Relaxed structures: SnBi3O7

In SnBi3O7, every Sn atom was replaced by Si, Ge or Pb. Each began in the structure of SnBi3O7, and the atoms and the lattice relaxed within its symmetry.

SnBi3O7 (C2221), unstable to distortion according to a learned potential, relaxed in PBEsol (VASP):
{"group": "C222_1", "cell": {"a": 7.778, "b": 10.727, "c": 7.665}, "sites": [["Bi", "4a", 0.0359, 0, 0.5], ["Bi", "8c", 0.2341, 0.2646, 0.2593], ["O", "4b", 0, 0.137, 0.75], ["O", "4b", 0, 0.1434, 0.25], ["O", "4b", 0, 0.4278, 0.25], ["O", "8c", 0.1868, 0.366, 0.5407], ["O", "8c", 0.2099, 0.3813, 0.9627], ["Sn", "4a", 0.0031, 0.5, 0.5]]}

SiBi3O7 (C2221), unstable to distortion according to a learned potential, relaxed in PBEsol (VASP):
{"group": "C222_1", "cell": {"a": 7.596, "b": 10.368, "c": 7.331}, "sites": [["Bi", "4a", 0.0487, 0, 0.5], ["Bi", "8c", 0.2314, 0.2714, 0.2634], ["O", "4b", 0, 0.1383, 0.75], ["O", "4b", 0, 0.1405, 0.25], ["O", "4b", 0, 0.4543, 0.25], ["O", "8c", 0.1617, 0.376, 0.5336], ["O", "8c", 0.1839, 0.3843, 0.9718], ["Si", "4a", 0.0032, 0.5, 0.5]]}

GeBi3O7 (C2221), unstable to distortion according to a learned potential, relaxed in PBEsol (VASP):
{"group": "C222_1", "cell": {"a": 7.647, "b": 10.491, "c": 7.482}, "sites": [["Bi", "4a", 0.0426, 0, 0.5], ["Bi", "8c", 0.2324, 0.2692, 0.2607], ["Ge", "4a", 0.0038, 0.5, 0.5], ["O", "4b", 0, 0.1374, 0.75], ["O", "4b", 0, 0.1409, 0.25], ["O", "4b", 0, 0.4438, 0.25], ["O", "8c", 0.1715, 0.371, 0.5358], ["O", "8c", 0.1947, 0.382, 0.969]]}

PbBi3O7 (C2221), unstable to distortion according to a learned potential, relaxed in PBEsol (VASP):
{"group": "C222_1", "cell": {"a": 7.865, "b": 10.866, "c": 7.789}, "sites": [["Bi", "4a", 0.0334, 0, 0.5], ["Bi", "8c", 0.2338, 0.2629, 0.2605], ["O", "4b", 0, 0.1365, 0.75], ["O", "4b", 0, 0.1454, 0.25], ["O", "4b", 0, 0.4128, 0.25], ["O", "8c", 0.1963, 0.3633, 0.5413], ["O", "8c", 0.2191, 0.3818, 0.9591], ["Pb", "4a", 0.0046, 0.5, 0.5]]}

GeBi3O7 (C2221), held on the lattice of SnBi3O7, relaxed in r2SCAN (VASP):
{"group": "C222_1", "cell": {"a": 7.82, "b": 10.749, "c": 7.674}, "sites": [["Bi", "4a", 0.0548, 0, 0.5], ["Bi", "8c", 0.2319, 0.2704, 0.2739], ["Ge", "4a", 0.0031, 0.5, 0.5], ["O", "4b", 0, 0.133, 0.75], ["O", "4b", 0, 0.1481, 0.25], ["O", "4b", 0, 0.4467, 0.25], ["O", "8c", 0.1614, 0.3693, 0.5322], ["O", "8c", 0.1969, 0.384, 0.9694]]}

GeBi3O7 (C2221), held on the lattice of SnBi3O7, relaxed in PBEsol (VASP):
{"group": "C222_1", "cell": {"a": 7.778, "b": 10.727, "c": 7.665}, "sites": [["Bi", "4a", 0.0517, 0, 0.5], ["Bi", "8c", 0.2318, 0.2701, 0.2686], ["Ge", "4a", 0.0039, 0.5, 0.5], ["O", "4b", 0, 0.1335, 0.75], ["O", "4b", 0, 0.1451, 0.25], ["O", "4b", 0, 0.4444, 0.25], ["O", "8c", 0.165, 0.3695, 0.5323], ["O", "8c", 0.1966, 0.383, 0.9711]]}
